Computed properties of CsNaCl2 (P4/nmm)

CsNaCl2 was built from CsLiCl2 (P4/nmm) by replacing Li by Na.

Method
We optimised the atoms and lattice with plane-wave HSE06 in VASP, keeping the symmetry. We then ran rSCAN (GPAW) on the result. For comparison we relaxed it with r2SCAN (VASP) and the machine-learned potential MACE-MPA-0+D3(BJ).

Computing times, on virtual CPUs of a shared Intel Xeon server
Method | k-points | One run
HSE06 (VASP) | 3×3×2 | not given
r2SCAN (VASP) | 5×5×3 | not given
rSCAN (GPAW) | 5×5×3 | 3.5 min on 2 CPUs
PBEsol0 (VASP) | 3×3×2 | not given
MACE-MPA-0+D3(BJ) | n/a | under 1 s on 1 CPU
One run is the wall time to compute the 8-atom cell from scratch, at fixed geometry with those k-points, plus any analysis of its bands, orbitals and charges, which differs between methods. Semilocal runs correct the energies, forces and stresses of HSE06 (VASP) for a coarse k-mesh, and a single run's time leaves them out.

A machine-learned potential finds that this structure, once disturbed, distorts and gains at least 12 meV per atom. The HSE06 k-mesh is coarse, which can put its gap about 0.05 eV off.

Properties
Band gap (eV): HSE06 gives 5.99, r2SCAN gives 5.58, rSCAN gives 5.31
Formation energy (eV/atom): HSE06 gives −1.971, r2SCAN gives −2.138, MACE-MPA-0+D3(BJ) gives −2.078
Volume per atom (Å³): HSE06 gives 33.93, r2SCAN gives 32.84, MACE-MPA-0+D3(BJ) gives 33.01
Harmonic-mean electron mass (m_e): r2SCAN gives 0.417
Highest TO phonon at Γ (cm⁻¹): MACE-MPA-0+D3(BJ) gives 233

In HSE06 the gap is indirect; the conduction edge is mainly Cl s, Cs s and Na s. Local-orbital LDA in the program SIESTA disagrees on the volume per atom, giving 29.79 Å³.

Stability
At 0 K, PBEsol in the program VASP finds it unstable against strain, though optPBE-vdW in the program VASP finds no imaginary vibration at the zone centre.

Structure
The crystal is tetragonal, P4/nmm (No. 129, origin choice 1), with a = 5.176 Å, c = 10.134 Å. Its sites are Na 2c (0, 1/2, 0.0852); Cl 2a (0, 0, 0), 2c (0, 1/2, 0.3473); Cs 2c (1/2, 0, 0.3142).